Computed properties of Au2Ga2SeS3 (Cm)

This crystal was modelled from AuGaSe2 (I-42m) by replacing 75% of the Se by S in an ordered pattern.

r2SCAN: meta-GGA DFT (our DFT code), gave the structure
HSE06: hybrid DFT (our DFT code), at the r2SCAN geometry
PBEsol: plane-wave DFT (our DFT code), relaxed for itself

Computing times, on virtual CPUs of a shared AMD EPYC server
Method | k-points | One run
r2SCAN (our DFT code) | 4×4×4 | 68 s on 1 CPU
PBEsol (our DFT code) | 4×4×4 | 27 s on 1 CPU
r2SCAN+D3(BJ) (our DFT code) | 4×4×4 | 31 s on 1 CPU
TASK (GPAW) | 4×4×4 | not given
HSE06 (our DFT code) | 3×3×3 | 68 s on 1 CPU
One run is the wall time to compute the 8-atom cell from scratch, at fixed geometry with those k-points, plus any analysis of its bands, orbitals and charges, which differs between methods.

The formation energy's elemental references include the S8 molecule.

The crystal is monoclinic (Cm). Its primitive cell in POSCAR format:
Au2Ga2SeS3
1.0
-5.4497 0.0013 0.041
-0.0013 5.4497 -0.041
2.7753 -2.6756 -6.6209
Ga S Se Au
2 3 1 2
Direct
0.2506 0.749 0.4955
0.7465 0.2449 0.4955
0.4338 0.4394 0.2904
0.5577 0.1387 0.6964
0.851 0.8566 0.2904
0.1646 0.5606 0.7252
0.8916 0.8966 0.7882
0.1043 0.1141 0.2184

Ga has 3 S at 2.35 to 2.38 and 1 Se at 2.49 Å.

Band gap (eV): r2SCAN gives 1.85, HSE06 gives 2.52, PBEsol gives 1.59
Formation energy (eV/atom): r2SCAN gives −0.462, PBEsol gives −0.364
Volume per atom (Å³): r2SCAN gives 24.58, PBEsol gives 23.79
Mean static permittivity: r2SCAN gives 9.0, PBEsol gives 10.1
Bulk modulus (GPa): PBEsol gives 33
Harmonic-mean electron mass (m_e): r2SCAN gives 0.750, PBEsol gives 0.850

In r2SCAN the gap is indirect; the valence edge is mainly S p, Se p and Au d; the conduction edge is mainly Ga s and S p. rVV10 in the program VASP has no result, as it relaxes the crystal to another structure.

At 0 K, r2SCAN finds no imaginary vibration at the zone centre.